Relaxed structures: Ni3ZnC

Biaxial strain was applied to Ni3ZnC in the (001) plane. Positive strain is tensile. The atoms and the rest of the lattice relaxed, so that the only stress is the imposed one.

Ni3ZnC (Pm-3m), relaxed in optB88-vdW (VASP):
{"group": "Pm-3m", "cell": {"a": 3.773}, "sites": [["C", "1b", 0.5, 0.5, 0.5], ["Ni", "3c", 0, 0.5, 0.5], ["Zn", "1a", 0, 0, 0]]}

Ni3ZnC (Pm-3m), relaxed in r2SCAN-L (VASP):
{"group": "Pm-3m", "cell": {"a": 3.759}, "sites": [["C", "1b", 0.5, 0.5, 0.5], ["Ni", "3c", 0, 0.5, 0.5], ["Zn", "1a", 0, 0, 0]]}

Ni3ZnC (Pm-3m), -0.8% biaxial strain in the (001) plane, relaxed in r2SCAN (our DFT code):
{"group": "P4/mmm", "cell": {"a": 3.702, "c": 3.753}, "sites": [["C", "1d", 0.5, 0.5, 0.5], ["Ni", "1c", 0.5, 0.5, 0], ["Ni", "2e", 0, 0.5, 0.5], ["Zn", "1a", 0, 0, 0]]}

Ni3ZnC (Pm-3m), -0.8% biaxial strain in the (001) plane, relaxed in PBEsol (our DFT code):
{"group": "P4/mmm", "cell": {"a": 3.69, "c": 3.74}, "sites": [["C", "1d", 0.5, 0.5, 0.5], ["Ni", "1c", 0.5, 0.5, 0], ["Ni", "2e", 0, 0.5, 0.5], ["Zn", "1a", 0, 0, 0]]}

Ni3ZnC (Pm-3m), -0.8% biaxial strain in the (001) plane, relaxed in optB88-vdW (VASP):
{"group": "P4/mmm", "cell": {"a": 3.743, "c": 3.795}, "sites": [["C", "1d", 0.5, 0.5, 0.5], ["Ni", "1c", 0.5, 0.5, 0], ["Ni", "2e", 0, 0.5, 0.5], ["Zn", "1a", 0, 0, 0]]}

Ni3ZnC (Pm-3m), -0.8% biaxial strain in the (001) plane, relaxed in r2SCAN-L (VASP):
{"group": "P4/mmm", "cell": {"a": 3.729, "c": 3.78}, "sites": [["C", "1d", 0.5, 0.5, 0.5], ["Ni", "1c", 0.5, 0.5, 0], ["Ni", "2e", 0, 0.5, 0.5], ["Zn", "1a", 0, 0, 0]]}

Ni3ZnC (Pm-3m), -0.8% biaxial strain in the (001) plane, relaxed in HSE06 (our DFT code):
{"group": "P4/mmm", "cell": {"a": 3.701, "c": 3.754}, "sites": [["C", "1d", 0.5, 0.5, 0.5], ["Ni", "1c", 0.5, 0.5, 0], ["Ni", "2e", 0, 0.5, 0.5], ["Zn", "1a", 0, 0, 0]]}

Ni3ZnC (Pm-3m), +0.8% biaxial strain in the (001) plane, relaxed in r2SCAN (our DFT code):
{"group": "P4/mmm", "cell": {"a": 3.762, "c": 3.712}, "sites": [["C", "1d", 0.5, 0.5, 0.5], ["Ni", "1c", 0.5, 0.5, 0], ["Ni", "2e", 0, 0.5, 0.5], ["Zn", "1a", 0, 0, 0]]}

Ni3ZnC (Pm-3m), +0.8% biaxial strain in the (001) plane, relaxed in PBEsol (our DFT code):
{"group": "P4/mmm", "cell": {"a": 3.749, "c": 3.701}, "sites": [["C", "1d", 0.5, 0.5, 0.5], ["Ni", "1c", 0.5, 0.5, 0], ["Ni", "2e", 0, 0.5, 0.5], ["Zn", "1a", 0, 0, 0]]}

Ni3ZnC (Pm-3m), +0.8% biaxial strain in the (001) plane, relaxed in optB88-vdW (VASP):
{"group": "P4/mmm", "cell": {"a": 3.804, "c": 3.753}, "sites": [["C", "1d", 0.5, 0.5, 0.5], ["Ni", "1c", 0.5, 0.5, 0], ["Ni", "2e", 0, 0.5, 0.5], ["Zn", "1a", 0, 0, 0]]}

Ni3ZnC (Pm-3m), +0.8% biaxial strain in the (001) plane, relaxed in r2SCAN-L (VASP):
{"group": "P4/mmm", "cell": {"a": 3.789, "c": 3.737}, "sites": [["C", "1d", 0.5, 0.5, 0.5], ["Ni", "1c", 0.5, 0.5, 0], ["Ni", "2e", 0, 0.5, 0.5], ["Zn", "1a", 0, 0, 0]]}

Ni3ZnC (Pm-3m), +0.8% biaxial strain in the (001) plane, relaxed in HSE06 (our DFT code):
{"group": "P4/mmm", "cell": {"a": 3.76, "c": 3.708}, "sites": [["C", "1d", 0.5, 0.5, 0.5], ["Ni", "1c", 0.5, 0.5, 0], ["Ni", "2e", 0, 0.5, 0.5], ["Zn", "1a", 0, 0, 0]]}

Ni3ZnC (Pm-3m), +1.6% biaxial strain in the (001) plane, relaxed in r2SCAN (our DFT code):
{"group": "P4/mmm", "cell": {"a": 3.792, "c": 3.692}, "sites": [["C", "1d", 0.5, 0.5, 0.5], ["Ni", "1c", 0.5, 0.5, 0], ["Ni", "2e", 0, 0.5, 0.5], ["Zn", "1a", 0, 0, 0]]}

Ni3ZnC (Pm-3m), +1.6% biaxial strain in the (001) plane, relaxed in PBEsol (our DFT code):
{"group": "P4/mmm", "cell": {"a": 3.779, "c": 3.683}, "sites": [["C", "1d", 0.5, 0.5, 0.5], ["Ni", "1c", 0.5, 0.5, 0], ["Ni", "2e", 0, 0.5, 0.5], ["Zn", "1a", 0, 0, 0]]}

Ni3ZnC (Pm-3m), +1.6% biaxial strain in the (001) plane, relaxed in optB88-vdW (VASP):
{"group": "P4/mmm", "cell": {"a": 3.834, "c": 3.734}, "sites": [["C", "1d", 0.5, 0.5, 0.5], ["Ni", "1c", 0.5, 0.5, 0], ["Ni", "2e", 0, 0.5, 0.5], ["Zn", "1a", 0, 0, 0]]}

Ni3ZnC (Pm-3m), +1.6% biaxial strain in the (001) plane, relaxed in r2SCAN-L (VASP):
{"group": "P4/mmm", "cell": {"a": 3.819, "c": 3.718}, "sites": [["C", "1d", 0.5, 0.5, 0.5], ["Ni", "1c", 0.5, 0.5, 0], ["Ni", "2e", 0, 0.5, 0.5], ["Zn", "1a", 0, 0, 0]]}

Ni3ZnC (Pm-3m), +1.6% biaxial strain in the (001) plane, relaxed in HSE06 (our DFT code):
{"group": "P4/mmm", "cell": {"a": 3.79, "c": 3.685}, "sites": [["C", "1d", 0.5, 0.5, 0.5], ["Ni", "1c", 0.5, 0.5, 0], ["Ni", "2e", 0, 0.5, 0.5], ["Zn", "1a", 0, 0, 0]]}

Ni3ZnC (Pm-3m), +1.6% biaxial strain in the (001) plane, relaxed in LDA (CP2K):
{"group": "P4/mmm", "cell": {"a": 3.746, "c": 3.649}, "sites": [["C", "1d", 0.5, 0.5, 0.5], ["Ni", "1c", 0.5, 0.5, 0], ["Ni", "2e", 0, 0.5, 0.5], ["Zn", "1a", 0, 0, 0]]}

Ni3ZnC (Pm-3m), +1.6% biaxial strain in the (001) plane, other dimensions held, relaxed in r2SCAN (our DFT code):
{"group": "P4/mmm", "cell": {"a": 3.792, "c": 3.732}, "sites": [["C", "1d", 0.5, 0.5, 0.5], ["Ni", "1c", 0.5, 0.5, 0], ["Ni", "2e", 0, 0.5, 0.5], ["Zn", "1a", 0, 0, 0]]}

Ni3ZnC (Pm-3m), +1.6% biaxial strain in the (001) plane, other dimensions held, relaxed in PBEsol (our DFT code):
{"group": "P4/mmm", "cell": {"a": 3.779, "c": 3.72}, "sites": [["C", "1d", 0.5, 0.5, 0.5], ["Ni", "1c", 0.5, 0.5, 0], ["Ni", "2e", 0, 0.5, 0.5], ["Zn", "1a", 0, 0, 0]]}

Ni3ZnC (Pm-3m), +1.6% biaxial strain in the (001) plane, other dimensions held, relaxed in optB88-vdW (VASP):
{"group": "P4/mmm", "cell": {"a": 3.834, "c": 3.773}, "sites": [["C", "1d", 0.5, 0.5, 0.5], ["Ni", "1c", 0.5, 0.5, 0], ["Ni", "2e", 0, 0.5, 0.5], ["Zn", "1a", 0, 0, 0]]}

Ni3ZnC (Pm-3m), +1.6% biaxial strain in the (001) plane, other dimensions held, relaxed in r2SCAN-L (VASP):
{"group": "P4/mmm", "cell": {"a": 3.819, "c": 3.759}, "sites": [["C", "1d", 0.5, 0.5, 0.5], ["Ni", "1c", 0.5, 0.5, 0], ["Ni", "2e", 0, 0.5, 0.5], ["Zn", "1a", 0, 0, 0]]}

Ni3ZnC (Pm-3m), +1.6% biaxial strain in the (001) plane, other dimensions held, relaxed in HSE06 (our DFT code):
{"group": "P4/mmm", "cell": {"a": 3.79, "c": 3.73}, "sites": [["C", "1d", 0.5, 0.5, 0.5], ["Ni", "1c", 0.5, 0.5, 0], ["Ni", "2e", 0, 0.5, 0.5], ["Zn", "1a", 0, 0, 0]]}
